Relaxed structures: GaSe

Shear strain was applied to GaSe between [11-20] and [0001]. The strain is the decrease of the right angle between them, in hundredths of a radian. Only the atoms relaxed in the strained cells.

GaSe (P63mc), relaxed in HSE06+D3 (VASP):
{"group": "P6_3mc", "cell": {"a": 3.763, "c": 32.863}, "sites": [["Ga", "2a", 0, 0, 0.0021], ["Ga", "2a", 0, 0, 0.0767], ["Ga", "2b", "1/3", "2/3", 0.2512], ["Ga", "2b", "1/3", "2/3", 0.3258], ["Se", "2a", 0, 0, 0.2162], ["Se", "2a", 0, 0, 0.3608], ["Se", "2b", "1/3", "2/3", 0.467], ["Se", "2b", "1/3", "2/3", 0.6117]]}

GaSe (P63mc), +1.2% shear strain between [11-20] and [0001], relaxed in HSE06+D3 (VASP):
{"group": "Cc", "cell": {"a": 3.76, "b": 6.513, "c": 32.772, "beta": 90.69}, "sites": [["Ga", "4a", 0.0033, 0.0006, 0.4983], ["Ga", "4a", 0.0033, 0.3322, 0.7486], ["Ga", "4a", 0.4967, 0.4993, 0.9235], ["Ga", "4a", 0.4967, 0.1674, 0.1739], ["Se", "4a", 0.0068, 0.0011, 0.2838], ["Se", "4a", 0.0069, 0.3339, 0.5334], ["Se", "4a", 0.4931, 0.4992, 0.6387], ["Se", "4a", 0.4931, 0.166, 0.8883]]}

GaSe (P63mc), +1.2% shear strain between [11-20] and [0001], relaxed in rev-vdW-DF2 (VASP):
{"group": "Cc", "cell": {"a": 3.79, "b": 6.565, "c": 32.108, "beta": 90.69}, "sites": [["Ga", "4a", 0.0024, 0.3333, 0.7496], ["Ga", "4a", 0.0028, 0.0002, 0.9989], ["Ga", "4a", 0.497, 0.1666, 0.1733], ["Ga", "4a", 0.4978, 0.4998, 0.4225], ["Se", "4a", 0.0059, 0, 0.2863], ["Se", "4a", 0.0064, 0.3331, 0.5356], ["Se", "4a", 0.4934, 0.4999, 0.1365], ["Se", "4a", 0.4942, 0.1668, 0.8857]]}

GaSe (P63mc), +1.2% shear strain between [11-20] and [0001], relaxed in r2SCAN+D3(BJ) (VASP):
{"group": "Cc", "cell": {"a": 3.754, "b": 6.503, "c": 32.068, "beta": 90.69}, "sites": [["Ga", "4a", 0.0018, 0.0001, 0.4989], ["Ga", "4a", 0.0024, 0.3331, 0.7491], ["Ga", "4a", 0.4979, 0.1669, 0.1733], ["Ga", "4a", 0.4979, 0.5, 0.4231], ["Se", "4a", 0.0055, 0.3334, 0.5349], ["Se", "4a", 0.0059, 0.0002, 0.2851], ["Se", "4a", 0.4942, 0.4998, 0.6372], ["Se", "4a", 0.4942, 0.1667, 0.887]]}

GaSe (P63mc), +2.4% shear strain between [11-20] and [0001], relaxed in HSE06+D3 (VASP):
{"group": "Cc", "cell": {"a": 3.76, "b": 6.513, "c": 32.773, "beta": 91.38}, "sites": [["Ga", "4a", 0.0045, 0.3312, 0.7487], ["Ga", "4a", 0.0082, 0.0003, 0.9982], ["Ga", "4a", 0.4923, 0.1686, 0.1739], ["Ga", "4a", 0.495, 0.5, 0.4235], ["Se", "4a", 0.0117, 0.0021, 0.2838], ["Se", "4a", 0.0154, 0.333, 0.5333], ["Se", "4a", 0.4851, 0.4981, 0.6388], ["Se", "4a", 0.4878, 0.1668, 0.8883]]}

GaSe (P63mc), +2.4% shear strain between [11-20] and [0001], relaxed in rev-vdW-DF2 (VASP):
{"group": "Cc", "cell": {"a": 3.79, "b": 6.565, "c": 32.11, "beta": 91.38}, "sites": [["Ga", "4a", 0.0051, 0.3332, 0.7496], ["Ga", "4a", 0.006, 0.0008, 0.9988], ["Ga", "4a", 0.4938, 0.1664, 0.1733], ["Ga", "4a", 0.4952, 0.4992, 0.4225], ["Se", "4a", 0.012, 0.0002, 0.2863], ["Se", "4a", 0.0132, 0.3325, 0.5356], ["Se", "4a", 0.4866, 0.4997, 0.1365], ["Se", "4a", 0.488, 0.1675, 0.8857]]}

GaSe (P63mc), +2.4% shear strain between [11-20] and [0001], relaxed in r2SCAN+D3(BJ) (VASP):
{"group": "Cc", "cell": {"a": 3.755, "b": 6.503, "c": 32.07, "beta": 91.38}, "sites": [["Ga", "4a", 0.0063, 0.0012, 0.4988], ["Ga", "4a", 0.0065, 0.3311, 0.7491], ["Ga", "4a", 0.4928, 0.1688, 0.1733], ["Ga", "4a", 0.4945, 0.4989, 0.923], ["Se", "4a", 0.0132, 0.0023, 0.2851], ["Se", "4a", 0.0134, 0.3344, 0.5349], ["Se", "4a", 0.4859, 0.4979, 0.6373], ["Se", "4a", 0.4875, 0.1656, 0.887]]}

GaSe (P63mc), +3.6% shear strain between [11-20] and [0001], relaxed in HSE06+D3 (VASP):
{"group": "Cc", "cell": {"a": 3.761, "b": 6.513, "c": 32.776, "beta": 92.06}, "sites": [["Ga", "4a", 0.0091, 0.3305, 0.7486], ["Ga", "4a", 0.0111, 0.0003, 0.4983], ["Ga", "4a", 0.4892, 0.1688, 0.1739], ["Ga", "4a", 0.4907, 0.4998, 0.9235], ["Se", "4a", 0.0197, 0.0028, 0.2838], ["Se", "4a", 0.0219, 0.3335, 0.5334], ["Se", "4a", 0.4784, 0.498, 0.6387], ["Se", "4a", 0.4799, 0.1665, 0.8883]]}

GaSe (P63mc), +3.6% shear strain between [11-20] and [0001], relaxed in rev-vdW-DF2 (VASP):
{"group": "Cc", "cell": {"a": 3.791, "b": 6.565, "c": 32.113, "beta": 92.06}, "sites": [["Ga", "4a", 0.0071, 0.3331, 0.7496], ["Ga", "4a", 0.0098, 0.0026, 0.9989], ["Ga", "4a", 0.49, 0.1662, 0.1733], ["Ga", "4a", 0.4934, 0.4974, 0.4225], ["Se", "4a", 0.0174, 0.0003, 0.2863], ["Se", "4a", 0.0206, 0.3306, 0.5356], ["Se", "4a", 0.4792, 0.4994, 0.1365], ["Se", "4a", 0.4825, 0.1694, 0.8857]]}

GaSe (P63mc), +3.6% shear strain between [11-20] and [0001], relaxed in r2SCAN+D3(BJ) (VASP):
{"group": "Cc", "cell": {"a": 3.755, "b": 6.503, "c": 32.073, "beta": 92.06}, "sites": [["Ga", "4a", 0.0086, 0.0016, 0.4988], ["Ga", "4a", 0.009, 0.3308, 0.7491], ["Ga", "4a", 0.491, 0.1687, 0.1733], ["Ga", "4a", 0.4915, 0.4984, 0.9231], ["Se", "4a", 0.0193, 0.0027, 0.2851], ["Se", "4a", 0.0193, 0.3347, 0.5349], ["Se", "4a", 0.4804, 0.4981, 0.6373], ["Se", "4a", 0.4809, 0.1652, 0.887]]}
